Relaxed structures from a DFT study of Pt on Zr's site in ZrO2 (P42/nmc)

They can include metastable forms and reference structures, such as a clean host or a free molecule. Learned potentials proposed many of the starting structures, and made any amorphous part.

A periodic cell (O40PtZr19, charge +5, net moment 3 μB), relaxed in HSE06:
60
Lattice="3.6008 7.2017 -5.2272 3.6008 7.2017 5.2272 7.2017 -3.6008 -5.2272" pbc="T T T"
O 9.961 2.866 -8.032
O 9.973 6.092 -8.005
O 7.986 4.477 -7.685
Zr 6.16 4.477 -6.663
Zr 9.624 4.514 -6.496
O 6.131 6.233 -5.632
O 6.306 2.802 -5.475
O 9.93 2.726 -5.369
O 13.582 10.012 -5.446
O 9.879 6.329 -5.344
O 8.092 4.557 -5.058
O 8.058 1.022 -5.035
O 11.93 8.035 -4.978
O 7.978 8.108 -5.033
O 4.729 8.11 -4.636
Zr 4.407 6.085 -4.051
Zr 8.059 -0.69 -3.969
Zr 7.995 2.783 -3.987
Zr 8.105 6.358 -3.97
Zr 8.111 9.877 -3.993
Zr 4.56 2.56 -3.943
Zr 11.701 9.922 -3.897
Zr 11.639 6.407 -3.733
O 6.139 6.786 -3.092
O 2.736 2.613 -2.952
O 6.209 9.655 -2.894
O 9.884 9.876 -2.882
O 6.301 2.682 -2.778
O 9.72 2.729 -2.751
O 9.854 6.368 -2.772
O 4.556 4.575 -2.475
O 7.923 4.694 -2.488
O 7.936 11.675 -2.491
O 4.503 0.758 -2.354
O 8.07 0.809 -2.402
O 8.171 8.141 -2.41
O 11.784 8.134 -2.39
Pt 6.399 8.112 -1.677
Zr 9.708 4.552 -1.421
Zr 6.279 0.79 -1.328
Zr 2.7 0.939 -1.324
Zr 6.267 4.302 -1.275
Zr 2.792 4.606 -1.329
Zr 6.215 11.821 -1.287
Zr 9.965 8.126 -1.241
O 4.555 8.15 -1.029
O 6.665 6.553 -0.59
O 6.631 9.517 -0.421
O 2.723 2.824 -0.294
O 6.328 2.557 -0.205
O 10.168 6.13 -0.221
O 8.015 4.489 0.136
O 7.899 11.544 0.123
O 4.671 4.574 0.165
O 8.621 7.994 0.398
O 4.603 8.126 0.38
Zr 8.139 6.254 1.324
Zr 4.319 6.232 1.438
O 6.238 6.255 2.113
O 4.423 8.077 2.929

A periodic cell (O40PtZr19, charge +4, net moment 2 μB), relaxed in HSE06:
60
Lattice="3.6008 7.2017 -5.2272 3.6008 7.2017 5.2272 7.2017 -3.6008 -5.2272" pbc="T T T"
O 9.989 2.902 -8.051
O 9.982 6.053 -8.033
O 7.98 4.473 -7.639
Zr 9.616 4.504 -6.478
O 6.163 6.226 -5.613
O 6.334 2.825 -5.479
O 9.917 2.696 -5.382
O 9.877 6.312 -5.36
O 13.471 9.946 -5.447
O 8.042 0.977 -5.022
O 8.129 4.538 -4.986
O 11.881 8.006 -4.993
O 7.977 8.087 -4.989
Zr 8.039 -0.808 -4.054
Zr 4.452 6.202 -4.104
Zr 8.036 2.737 -3.954
Zr 8.119 9.872 -3.997
Zr 4.558 2.656 -3.933
Zr 8.133 6.336 -3.915
Zr 11.721 9.932 -3.898
Zr 11.633 6.403 -3.738
O 2.734 2.643 -2.95
O 6.187 6.667 -3.008
O 6.19 9.602 -2.954
O 9.884 9.88 -2.893
O 6.313 2.718 -2.79
O 9.882 6.406 -2.77
O 9.765 2.677 -2.748
O 4.562 4.571 -2.475
O 7.934 11.632 -2.497
O 8.055 0.789 -2.417
O 8.032 4.657 -2.402
O 8.172 8.158 -2.389
O 11.798 8.162 -2.389
O 4.502 0.741 -2.31
Pt 6.406 8.112 -1.67
Zr 2.816 4.591 -1.366
Zr 9.749 11.678 -1.445
Zr 6.29 0.791 -1.317
Zr 2.668 0.923 -1.288
Zr 6.31 4.329 -1.301
Zr 9.834 4.545 -1.298
Zr 6.182 11.788 -1.308
Zr 9.953 8.158 -1.224
O 4.557 8.11 -1.046
O 6.682 6.585 -0.531
O 6.618 9.585 -0.474
O 2.73 2.816 -0.312
O 6.327 2.569 -0.227
O 9.979 6.264 -0.238
O 7.919 11.609 0.123
O 8.01 4.508 0.211
O 4.687 4.573 0.157
O 0.949 0.91 0.326
O 4.585 8.109 0.361
O 8.565 8.099 0.433
Zr 8.149 6.313 1.331
Zr 4.324 6.206 1.425
O 6.225 6.245 2.139
O 4.431 8.093 2.854

A periodic cell (O40PtZr19, charge +3, net moment 1 μB), relaxed in HSE06:
60
Lattice="3.6008 7.2017 -5.2272 3.6008 7.2017 5.2272 7.2017 -3.6008 -5.2272" pbc="T T T"
O 9.998 2.931 -8.066
O 9.975 6.038 -8.074
O 7.977 4.473 -7.643
Zr 6.154 4.492 -6.66
Zr 9.609 4.511 -6.484
O 6.193 6.245 -5.612
O 6.336 2.805 -5.52
O 13.493 9.9 -5.466
O 9.906 2.694 -5.405
O 9.855 6.327 -5.423
O 4.391 4.434 -5.086
O 8.042 0.976 -5.013
O 8.119 4.541 -4.986
O 11.833 8.048 -4.979
O 7.988 8.107 -4.98
Zr 4.47 6.207 -4.087
Zr 8.035 -0.799 -4.048
Zr 4.511 2.642 -4.001
Zr 8.03 2.743 -3.953
Zr 8.119 9.888 -3.98
Zr 8.156 6.348 -3.914
Zr 11.743 9.933 -3.911
Zr 11.72 6.389 -3.798
O 6.216 6.629 -2.989
O 2.749 2.657 -2.877
O 6.185 9.651 -2.882
O 9.893 9.866 -2.923
O 6.292 2.733 -2.83
O 9.764 2.688 -2.784
O 9.931 6.415 -2.844
O 4.545 4.589 -2.46
O 7.943 11.622 -2.481
O 8.052 0.788 -2.4
O 8.051 4.646 -2.403
O 8.16 8.149 -2.369
O 11.818 8.175 -2.39
O 4.493 0.732 -2.317
Pt 6.386 8.105 -1.629
Zr 6.278 0.833 -1.327
Zr 2.673 0.936 -1.269
Zr 6.302 4.376 -1.33
Zr 9.843 4.49 -1.304
Zr 2.806 4.579 -1.35
Zr 9.963 8.138 -1.259
Zr 6.201 11.615 -1.271
O 4.541 8.111 -1.014
O 6.665 6.566 -0.527
O 6.497 9.677 -0.363
O 6.302 2.609 -0.262
O 2.732 2.82 -0.264
O 10.009 6.249 -0.29
O 8.035 4.501 0.206
O 4.676 4.581 0.168
O 0.977 0.91 0.355
O 4.509 8.092 0.387
O 8.554 8.079 0.41
Zr 8.124 6.303 1.315
Zr 4.313 6.206 1.429
O 6.224 6.219 2.149
O 4.451 8.069 2.875

A periodic cell (O40PtZr19, charge +2, net moment 2 μB), relaxed in HSE06:
60
Lattice="3.6008 7.2017 -5.2272 3.6008 7.2017 5.2272 7.2017 -3.6008 -5.2272" pbc="T T T"
O 9.946 2.828 -8.079
O 10.024 6.135 -7.991
O 8.08 4.504 -7.565
Zr 6.293 4.48 -6.51
Zr 9.917 4.473 -6.517
O 6.303 6.308 -5.582
O 6.182 2.695 -5.458
O 10.022 2.706 -5.459
O 13.422 9.966 -5.479
O 9.959 6.224 -5.366
O 8.077 0.95 -4.999
O 8.127 4.449 -4.999
O 4.404 4.532 -5.012
O 11.793 8.049 -4.934
O 8.128 8.074 -4.856
Zr 8.175 -0.835 -3.927
Zr 8.105 2.7 -3.87
Zr 4.501 2.785 -3.911
Zr 8.034 6.234 -3.929
Zr 4.508 6.292 -3.947
Zr 8.099 9.913 -3.95
Zr 11.702 9.903 -3.949
Zr 11.583 6.344 -3.781
O 6.272 5.909 -3.059
O 6.335 10.295 -3.058
O 2.68 2.582 -2.994
O 9.92 2.614 -2.885
O 6.287 2.788 -2.886
O 9.783 6.472 -2.764
O 9.859 9.776 -2.849
O 4.412 4.395 -2.38
O 8.195 11.809 -2.381
O 4.608 0.824 -2.279
O 8.025 0.967 -2.344
O 8.182 4.436 -2.347
O 11.73 8.1 -2.337
O 4.823 8.12 -2.147
O 7.78 8.086 -2.141
Zr 2.703 0.9 -1.404
Zr 6.302 4.389 -1.422
Zr 6.306 11.816 -1.423
Zr 2.714 4.52 -1.28
Zr 9.895 8.13 -1.29
Zr 6.341 0.821 -1.179
Zr 9.867 4.582 -1.181
Pt 6.3 8.102 -0.896
O 6.172 6.303 -0.519
O 6.423 9.901 -0.517
O 2.701 2.692 -0.353
O 6.384 2.639 -0.252
O 9.847 6.38 -0.137
O 4.596 4.47 0.215
O 8.01 4.558 0.291
O 0.874 0.928 0.369
O 4.714 8.137 0.36
O 7.884 8.068 0.364
Zr 4.505 6.216 1.313
Zr 8.224 6.261 1.448
O 6.323 6.425 2.231
O 4.398 8.181 2.949

A periodic cell (O40PtZr19, charge +1, net moment 1 μB), relaxed in HSE06:
60
Lattice="3.6008 7.2017 -5.2272 3.6008 7.2017 5.2272 7.2017 -3.6008 -5.2272" pbc="T T T"
O 9.939 2.813 -8.104
O 8.084 4.5 -7.566
Zr 9.951 4.479 -6.561
Zr 6.31 4.495 -6.502
O 6.307 6.324 -5.564
O 6.205 2.686 -5.487
O 10.001 2.713 -5.487
O 13.461 9.934 -5.501
O 9.979 6.231 -5.434
O 8.088 0.934 -4.985
O 4.456 4.541 -4.997
O 8.116 4.463 -4.985
O 8.146 8.069 -4.88
O 11.738 8.089 -4.935
Zr 8.161 -0.847 -3.92
Zr 8.104 2.699 -3.889
Zr 4.494 2.786 -3.929
Zr 8.05 6.242 -3.923
Zr 4.52 6.311 -3.934
Zr 11.63 6.348 -3.85
Zr 8.088 9.892 -3.938
Zr 11.704 9.901 -3.933
O 2.684 2.61 -2.961
O 6.287 5.936 -3.038
O 6.323 10.266 -3.039
O 9.919 2.607 -2.906
O 6.289 2.792 -2.907
O 9.869 9.785 -2.876
O 6.381 -1.05 -2.833
O 9.827 6.451 -2.832
O 4.414 4.417 -2.37
O 8.195 11.784 -2.371
O 4.585 0.85 -2.307
O 8.027 0.956 -2.339
O 8.182 4.445 -2.341
O 11.728 8.1 -2.338
O 4.777 8.097 -2.2
O 7.83 8.105 -2.191
Zr 2.706 0.901 -1.404
Zr 6.293 4.431 -1.416
Zr 6.314 11.771 -1.416
Zr 2.699 4.504 -1.273
Zr 9.869 8.122 -1.33
Zr 6.32 0.853 -1.209
Zr 9.889 4.546 -1.21
Pt 6.307 8.102 -0.928
O 6.239 6.263 -0.401
O 6.364 9.939 -0.401
O 2.7 2.675 -0.337
O 6.346 2.668 -0.274
O 9.83 6.368 -0.206
O 4.548 4.46 0.231
O 0.86 0.929 0.343
O 8.068 4.513 0.292
O 4.712 8.115 0.324
O 7.893 8.086 0.329
Zr 4.511 6.214 1.296
Zr 8.179 6.253 1.379
O 6.321 6.39 2.268
O 4.424 8.15 2.919

A periodic cell (O40PtZr19), relaxed in HSE06:
60
Lattice="3.6008 7.2017 -5.2272 3.6008 7.2017 5.2272 7.2017 -3.6008 -5.2272" pbc="T T T"
O 9.929 2.791 -8.116
O 8.095 4.502 -7.564
Zr 9.985 4.486 -6.589
Zr 6.321 4.506 -6.501
O 6.314 6.339 -5.567
O 6.213 2.678 -5.511
O 9.996 2.721 -5.511
O 9.997 6.233 -5.469
O 13.487 9.922 -5.511
O 8.112 0.927 -4.973
O 8.096 4.471 -4.974
O 4.511 4.558 -4.989
O 8.152 8.064 -4.886
O 11.701 8.11 -4.93
Zr 8.159 -0.852 -3.911
Zr 8.105 2.699 -3.902
Zr 4.486 2.802 -3.948
Zr 8.049 6.249 -3.911
Zr 4.522 6.329 -3.922
Zr 11.653 6.354 -3.879
Zr 8.085 9.871 -3.922
Zr 11.705 9.901 -3.925
O 2.685 2.629 -2.959
O 6.287 5.948 -3.046
O 6.319 10.252 -3.046
O 6.363 -1.02 -2.863
O 9.927 2.638 -2.933
O 6.282 2.761 -2.934
O 9.845 6.418 -2.863
O 9.88 9.808 -2.889
O 4.411 4.418 -2.37
O 8.198 11.782 -2.371
O 4.568 0.85 -2.302
O 8.036 0.962 -2.336
O 8.173 4.439 -2.337
O 11.716 8.096 -2.337
O 4.729 8.09 -2.205
O 7.879 8.111 -2.204
Zr 2.705 0.899 -1.406
Zr 6.283 4.441 -1.414
Zr 9.825 8.115 -1.362
Zr 6.326 11.76 -1.414
Zr 2.687 4.493 -1.273
Zr 6.314 0.869 -1.232
Zr 9.895 4.529 -1.232
Pt 6.303 8.101 -0.888
O 6.255 6.184 -0.416
O 6.352 10.018 -0.415
O 2.691 2.659 -0.34
O 6.321 2.677 -0.284
O 9.813 6.367 -0.241
O 4.493 4.441 0.239
O 0.851 0.935 0.342
O 8.106 4.49 0.297
O 4.72 8.104 0.345
O 7.886 8.096 0.345
Zr 4.52 6.197 1.278
Zr 8.156 6.247 1.348
O 6.322 6.37 2.268
O 4.441 8.149 2.927

A periodic cell (O40PtZr19, charge -1, net moment 1 μB), relaxed in HSE06:
60
Lattice="3.6008 7.2017 -5.2272 3.6008 7.2017 5.2272 7.2017 -3.6008 -5.2272" pbc="T T T"
O 9.87 2.688 -8.113
O 8.116 4.523 -7.554
Zr 9.995 4.507 -6.597
Zr 6.34 4.51 -6.485
O 6.404 6.349 -5.586
O 6.305 2.713 -5.506
O 9.992 2.731 -5.528
O 9.957 6.255 -5.469
O 13.486 9.905 -5.505
O 4.584 4.583 -4.974
O 8.126 0.918 -4.934
O 8.095 4.48 -4.934
O 11.712 8.076 -4.913
O 8.177 8.097 -4.831
Zr 4.477 2.792 -3.961
Zr 8.137 -0.934 -3.948
Zr 8.075 2.691 -3.888
Zr 4.47 6.347 -3.908
Zr 8.014 6.267 -3.91
Zr 8.089 9.887 -3.89
Zr 11.673 9.889 -3.933
Zr 11.582 6.336 -3.846
O 6.294 10.233 -3.054
O 2.657 2.591 -3.015
O 6.248 5.971 -3.038
O 6.27 2.747 -2.909
O 9.924 2.66 -2.939
O 9.885 9.826 -2.863
O 6.347 -0.904 -2.85
O 9.806 6.372 -2.841
O 4.388 4.386 -2.354
O 4.52 8.095 -2.435
O 8.208 11.804 -2.376
O 8.053 1.004 -2.292
O 8.128 4.432 -2.314
O 11.674 8.04 -2.308
O 4.532 0.886 -2.237
O 7.914 8.098 -2.174
Zr 2.657 0.905 -1.418
Zr 6.243 4.448 -1.402
Zr 6.335 11.751 -1.422
Zr 2.647 4.51 -1.273
Zr 9.877 4.489 -1.273
Zr 9.787 8.096 -1.285
Zr 6.302 0.885 -1.242
Pt 6.313 8.114 -0.867
O 2.665 2.658 -0.36
O 6.185 6.18 -0.401
O 6.564 10.028 -0.442
O 6.343 2.694 -0.26
O 9.928 6.279 -0.248
O 0.916 0.879 0.224
O 4.463 4.437 0.25
O 8.128 4.502 0.316
O 4.631 8.145 0.268
O 8.275 8.085 0.413
Zr 4.524 6.231 1.247
Zr 8.178 6.274 1.361
O 6.326 6.412 2.234
O 4.418 8.128 2.858

A periodic cell (O40PtZr19, charge -2), relaxed in HSE06:
60
Lattice="3.6008 7.2017 -5.2272 3.6008 7.2017 5.2272 7.2017 -3.6008 -5.2272" pbc="T T T"
O 9.831 2.377 -8.225
O 8.125 4.482 -7.539
Zr 6.297 4.534 -6.466
Zr 9.813 4.623 -6.455
O 9.845 2.765 -5.57
O 6.425 2.708 -5.543
O 6.361 6.373 -5.483
O 9.845 6.406 -5.458
O 13.625 9.856 -5.541
O 11.696 8.111 -4.971
O 8.069 8.196 -5.033
O 8.171 0.932 -4.932
O 4.756 4.506 -4.879
O 8.106 4.568 -4.901
Zr 8.032 -0.852 -4.023
Zr 4.475 2.687 -3.909
Zr 8.108 2.752 -3.916
Zr 4.506 6.283 -3.889
Zr 8.031 6.449 -3.919
Zr 8.119 9.882 -3.888
Zr 11.681 9.909 -3.926
Zr 11.597 6.371 -3.834
O 9.946 2.69 -2.951
O 6.309 -0.867 -2.87
O 6.295 2.626 -2.917
O 2.646 2.672 -2.922
O 6.319 6.066 -2.924
O 9.829 6.103 -2.897
O 6.232 9.846 -2.922
O 9.911 10 -2.897
O 8.238 8.105 -2.538
O 8.101 0.97 -2.358
O 4.257 7.761 -2.358
O 4.47 0.918 -2.344
O 4.47 4.391 -2.272
O 11.576 7.985 -2.328
O 8.109 11.707 -2.315
O 8.094 4.3 -2.234
Zr 6.288 0.983 -1.353
Zr 6.278 11.76 -1.361
Zr 2.677 0.945 -1.304
Zr 2.636 4.544 -1.305
Zr 9.908 4.479 -1.314
Zr 6.271 4.577 -1.324
Zr 9.769 8.128 -1.29
Pt 5.482 8.89 -1.314
O 2.61 2.712 -0.308
O 6.309 2.752 -0.258
O 10.013 6.3 -0.319
O 6.628 10.082 -0.264
O 6.335 6.103 -0.055
O 0.92 0.889 0.297
O 4.34 4.493 0.322
O 8.328 4.482 0.341
O 4.535 8.163 0.302
O 8.334 8.076 0.353
Zr 4.594 6.273 1.296
Zr 8.052 6.314 1.293
O 6.316 6.289 2.429
O 4.509 8.07 2.886

A periodic cell (O40PtZr19, charge -3, net moment 1 μB), relaxed in HSE06:
60
Lattice="3.6008 7.2017 -5.2272 3.6008 7.2017 5.2272 7.2017 -3.6008 -5.2272" pbc="T T T"
O 9.831 2.281 -8.3
O 8.162 4.488 -7.517
Zr 6.353 4.553 -6.438
Zr 9.852 4.648 -6.387
O 9.614 2.73 -5.654
O 6.425 2.707 -5.559
O 13.698 9.837 -5.581
O 6.383 6.401 -5.458
O 9.801 6.478 -5.413
O 8.066 0.913 -4.965
O 11.735 8.089 -5.015
O 8.018 8.263 -5.028
O 8.095 4.605 -4.858
O 4.846 4.516 -4.84
Zr 8.077 -0.817 -3.991
Zr 4.475 2.693 -3.946
Zr 8.101 2.748 -3.94
Zr 4.51 6.284 -3.883
Zr 11.533 6.335 -3.873
Zr 8.017 6.511 -3.919
Zr 11.682 9.869 -3.932
Zr 8.172 9.95 -3.904
O 6.326 10.155 -3.079
O 9.937 2.634 -3.003
O 6.282 2.638 -2.931
O 6.336 6.052 -2.892
O 9.788 6.099 -2.858
O 9.938 10.029 -2.895
O 6.344 -0.886 -2.828
O 8.237 8.144 -2.539
O 8.069 0.994 -2.392
O 11.541 7.967 -2.377
O 4.497 0.943 -2.336
O 4.442 4.342 -2.274
O 8.191 11.802 -2.303
O 8.081 4.23 -2.186
O 4.226 7.607 -2.24
Zr 6.298 1.009 -1.378
Zr 6.277 11.724 -1.432
Zr 2.699 0.952 -1.31
Zr 9.877 4.454 -1.294
Zr 2.588 4.564 -1.349
Zr 6.232 4.588 -1.324
Zr 9.771 8.1 -1.265
Pt 5.5 8.848 -1.309
O 2.542 2.744 -0.422
O 6.776 10.086 -0.393
O 6.325 2.756 -0.251
O 9.98 6.261 -0.288
O 6.368 6.1 -0.019
O 4.361 4.542 0.281
O 0.974 0.911 0.414
O 8.358 4.444 0.373
O 8.367 8.052 0.366
O 4.209 8.061 0.462
Zr 8.116 6.282 1.306
Zr 4.652 6.262 1.389
O 6.205 9.785 2.167
O 6.394 6.329 2.461
O 4.498 8.009 2.98

A periodic cell (O40PtZr19, charge -4), relaxed in HSE06:
60
Lattice="3.6008 7.2017 -5.2272 3.6008 7.2017 5.2272 7.2017 -3.6008 -5.2272" pbc="T T T"
O 9.82 2.415 -8.163
O 8.182 4.355 -7.456
Zr 6.328 4.503 -6.544
Zr 9.901 4.613 -6.466
O 6.636 2.689 -5.668
O 6.544 6.369 -5.685
O 9.856 2.742 -5.533
O 9.791 6.466 -5.54
O 13.708 9.803 -5.531
O 8.109 8.283 -5.071
O 4.769 4.462 -4.914
O 11.584 8.186 -4.923
O 8.245 0.891 -4.836
O 8.161 4.576 -4.819
Zr 8.061 6.479 -4.008
Zr 8.035 -0.96 -3.898
Zr 8.03 2.741 -3.925
Zr 4.291 2.758 -3.872
Zr 4.393 6.294 -3.887
Zr 11.631 6.452 -3.91
Zr 11.619 9.968 -3.866
Zr 7.972 9.964 -3.848
O 6.276 6.006 -3.124
O 6.239 -0.741 -2.903
O 9.839 2.648 -2.898
O 6.18 2.713 -2.949
O 9.828 6.137 -2.9
O 6.211 10.092 -2.883
O 9.831 10.077 -2.944
O 2.524 2.7 -2.753
O 8.191 8.152 -2.595
O 4.216 8.064 -2.533
O 4.352 0.945 -2.415
O 8.008 0.988 -2.262
O 4.364 4.428 -2.322
O 11.549 8.076 -2.315
O 8.043 11.717 -2.278
O 8.084 4.177 -2.2
Zr 6.191 1.062 -1.367
Zr 6.215 4.595 -1.437
Zr 2.649 1.013 -1.251
Zr 9.857 4.434 -1.303
Zr 9.725 8.08 -1.325
Zr 6.206 11.643 -1.326
Zr 2.544 4.567 -1.244
O 7.345 6.168 -0.735
Pt 5.821 7.355 -0.423
O 6.423 2.852 -0.337
O 10.126 6.294 -0.337
O 2.697 2.744 -0.213
O 6.26 10.11 -0.023
O 1.049 0.856 0.275
O 4.526 4.537 0.278
O 8.474 8.268 0.342
O 4.176 8.242 0.378
O 8.593 4.455 0.486
Zr 8.093 6.401 1.191
Zr 4.439 6.258 1.422
O 6.362 5.941 2.166
O 4.533 7.876 2.945

A periodic cell (O40PtZr19, charge +6, net moment 4 μB), relaxed in HSE06:
60
Lattice="3.6008 7.2017 -5.2272 3.6008 7.2017 5.2272 7.2017 -3.6008 -5.2272" pbc="T T T"
O 9.974 2.857 -7.996
O 9.976 6.083 -7.986
O 7.996 4.47 -7.671
Zr 6.151 4.47 -6.635
Zr 9.636 4.491 -6.476
O 6.154 6.232 -5.568
O 6.25 2.756 -5.452
O 13.569 10.053 -5.403
O 9.931 2.723 -5.331
O 9.899 6.291 -5.33
O 8.047 1.028 -5.07
O 8.066 4.531 -5.072
O 7.983 8.083 -5.056
O 11.926 8.033 -4.986
O 4.717 8.134 -4.678
Zr 8.035 -0.685 -3.998
Zr 8.003 2.775 -3.976
Zr 4.428 6.113 -4.024
Zr 8.059 6.345 -3.982
Zr 8.127 9.878 -4.027
Zr 4.522 2.645 -3.925
Zr 11.716 9.914 -3.897
Zr 11.604 6.388 -3.751
O 2.714 2.555 -3.001
O 6.145 6.717 -2.966
O 6.182 9.555 -3.03
O 9.907 9.872 -2.871
O 6.29 2.653 -2.782
O 9.822 6.378 -2.767
O 9.723 2.722 -2.725
O 4.536 4.499 -2.507
O 7.923 4.656 -2.497
O 8.17 8.191 -2.453
O 7.921 11.636 -2.502
O 4.525 0.743 -2.379
O 8.085 0.789 -2.415
O 11.79 8.117 -2.409
Pt 6.425 8.187 -1.692
Zr 2.717 0.921 -1.356
Zr 9.696 4.576 -1.419
Zr 6.291 0.754 -1.327
Zr 6.272 4.236 -1.306
Zr 2.795 4.623 -1.316
Zr 9.994 8.145 -1.307
Zr 6.211 11.872 -1.269
O 4.591 8.112 -1.02
O 6.658 9.648 -0.525
O 6.825 6.856 -0.432
O 2.763 2.829 -0.334
O 6.32 2.532 -0.205
O 10.131 6.156 -0.209
O 7.955 4.508 0.14
O 4.72 4.617 0.133
O 7.919 11.597 0.126
O 8.489 7.964 0.331
O 4.643 8.108 0.375
Zr 8.133 6.197 1.41
Zr 4.322 6.228 1.467
O 6.23 6.243 2.212
O 4.402 8.079 2.92

A periodic cell (O40PtZr19, charge +5, net moment 3 μB), relaxed in DD-RSH-CAM:
60
Lattice="3.6008 7.2017 -5.2272 3.6008 7.2017 5.2272 7.2017 -3.6008 -5.2272" pbc="T T T"
O 9.948 2.862 -8.055
O 9.976 6.065 -8.021
O 7.985 4.476 -7.654
Zr 9.63 4.481 -6.494
O 6.14 6.192 -5.605
O 6.318 2.813 -5.469
O 13.505 9.987 -5.468
O 9.943 2.681 -5.393
O 9.873 6.313 -5.357
O 8.033 0.973 -5.034
O 8.162 4.518 -5.013
O 11.928 8.003 -4.986
O 7.953 8.078 -4.989
O 4.711 8.082 -4.711
Zr 4.345 6.14 -4.147
Zr 8.052 -0.802 -4.03
Zr 8.021 2.719 -4.003
Zr 8.233 6.325 -3.984
Zr 8.11 9.864 -3.986
Zr 4.585 2.614 -3.912
Zr 11.684 9.917 -3.885
Zr 11.685 6.412 -3.713
O 6.134 6.835 -3.071
O 2.77 2.668 -2.934
O 6.227 9.696 -2.894
O 9.873 9.889 -2.878
O 6.322 2.696 -2.772
O 9.722 2.732 -2.768
O 9.906 6.368 -2.777
O 4.614 4.647 -2.485
O 7.935 11.692 -2.496
O 8.051 0.792 -2.427
O 7.931 4.778 -2.425
O 8.173 8.141 -2.418
O 11.78 8.142 -2.377
O 4.502 0.74 -2.313
Pt 6.391 8.155 -1.708
Zr 9.756 11.679 -1.452
Zr 2.82 4.579 -1.362
Zr 9.748 4.582 -1.37
Zr 6.292 0.77 -1.344
Zr 6.18 11.825 -1.332
Zr 2.67 0.908 -1.247
Zr 6.289 4.258 -1.246
Zr 9.933 8.141 -1.218
O 4.55 8.156 -1.031
O 6.657 6.546 -0.599
O 6.609 9.571 -0.451
O 2.743 2.818 -0.299
O 6.327 2.515 -0.198
O 10.026 6.216 -0.228
O 7.867 11.545 0.105
O 7.99 4.486 0.183
O 4.7 4.563 0.163
O 4.626 8.129 0.374
O 8.545 8.063 0.418
Zr 8.149 6.287 1.348
Zr 4.322 6.223 1.429
O 6.232 6.25 2.116
O 4.428 8.089 2.924

A periodic cell (O40PtZr19, charge +4, net moment 2 μB), relaxed in DD-RSH-CAM:
60
Lattice="3.6008 7.2017 -5.2272 3.6008 7.2017 5.2272 7.2017 -3.6008 -5.2272" pbc="T T T"
O 9.985 2.886 -8.051
O 9.984 6.062 -8.024
O 7.99 4.478 -7.621
Zr 9.624 4.504 -6.46
O 6.141 6.23 -5.64
O 6.324 2.824 -5.488
O 9.918 2.692 -5.385
O 9.883 6.314 -5.352
O 13.476 9.969 -5.446
O 8.026 0.976 -5.011
O 8.141 4.542 -4.972
O 11.908 8.008 -4.975
O 7.979 8.083 -4.994
Zr 4.459 6.201 -4.1
Zr 8.042 -0.805 -4.047
Zr 8.037 2.737 -3.971
Zr 8.118 9.862 -3.995
Zr 4.564 2.659 -3.917
Zr 8.138 6.341 -3.902
Zr 11.724 9.939 -3.888
Zr 11.626 6.403 -3.73
O 2.732 2.63 -2.983
O 6.199 6.652 -3.027
O 6.202 9.605 -2.972
O 9.884 9.898 -2.904
O 6.318 2.715 -2.801
O 9.763 2.686 -2.762
O 9.883 6.385 -2.763
O 4.558 4.552 -2.457
O 7.932 11.653 -2.487
O 8.058 0.796 -2.397
O 8.028 4.647 -2.379
O 8.178 8.149 -2.418
O 11.779 8.148 -2.373
O 4.511 0.743 -2.304
Pt 6.396 8.106 -1.716
Zr 2.803 4.588 -1.362
Zr 9.752 11.681 -1.45
Zr 6.292 0.777 -1.309
Zr 2.668 0.923 -1.291
Zr 6.305 4.299 -1.298
Zr 9.83 4.565 -1.295
Zr 6.184 11.843 -1.307
Zr 9.93 8.157 -1.217
O 4.55 8.107 -1.05
O 6.688 6.557 -0.565
O 6.619 9.602 -0.51
O 2.733 2.811 -0.33
O 6.335 2.554 -0.233
O 9.968 6.27 -0.226
O 7.911 11.604 0.136
O 8.005 4.51 0.23
O 4.691 4.575 0.163
O 0.948 0.914 0.347
O 4.612 8.114 0.357
O 8.531 8.1 0.429
Zr 8.161 6.314 1.349
Zr 4.328 6.208 1.419
O 6.23 6.247 2.111
O 4.426 8.092 2.87

A periodic cell (O40PtZr19, charge +3, net moment 1 μB), relaxed in DD-RSH-CAM:
60
Lattice="3.6008 7.2017 -5.2272 3.6008 7.2017 5.2272 7.2017 -3.6008 -5.2272" pbc="T T T"
O 9.991 2.918 -8.068
O 9.98 6.044 -8.06
O 7.988 4.487 -7.621
Zr 6.157 4.49 -6.665
Zr 9.618 4.503 -6.463
O 6.184 6.248 -5.636
O 6.337 2.803 -5.537
O 13.498 9.907 -5.467
O 9.894 2.681 -5.405
O 9.862 6.323 -5.413
O 4.401 4.445 -5.078
O 8.024 0.968 -5.001
O 8.134 4.542 -4.964
O 7.989 8.1 -4.973
O 11.844 8.05 -4.959
Zr 4.477 6.216 -4.083
Zr 8.036 -0.804 -4.043
Zr 4.499 2.645 -4.026
Zr 8.029 2.737 -3.958
Zr 8.123 9.874 -3.971
Zr 8.159 6.354 -3.901
Zr 11.751 9.939 -3.907
Zr 11.715 6.387 -3.805
O 6.223 6.666 -3.007
O 2.745 2.643 -2.904
O 6.198 9.664 -2.91
O 9.904 9.897 -2.939
O 6.284 2.738 -2.847
O 9.749 2.689 -2.785
O 9.93 6.405 -2.839
O 4.541 4.592 -2.45
O 7.945 11.643 -2.474
O 8.05 0.786 -2.381
O 8.038 4.654 -2.378
O 8.172 8.18 -2.376
O 11.809 8.162 -2.376
O 4.492 0.716 -2.306
Pt 6.385 8.148 -1.656
Zr 2.799 4.574 -1.351
Zr 6.276 0.81 -1.327
Zr 2.673 0.936 -1.273
Zr 6.285 4.319 -1.336
Zr 9.841 4.494 -1.305
Zr 9.954 8.129 -1.251
Zr 6.204 11.628 -1.261
O 4.538 8.108 -1.019
O 6.673 6.578 -0.538
O 6.507 9.7 -0.386
O 6.298 2.587 -0.275
O 2.729 2.814 -0.286
O 9.998 6.245 -0.282
O 8.03 4.499 0.22
O 4.68 4.575 0.173
O 0.974 0.914 0.367
O 4.516 8.081 0.383
O 8.553 8.078 0.418
Zr 8.146 6.297 1.336
Zr 4.304 6.194 1.434
O 6.225 6.218 2.103
O 4.449 8.059 2.888
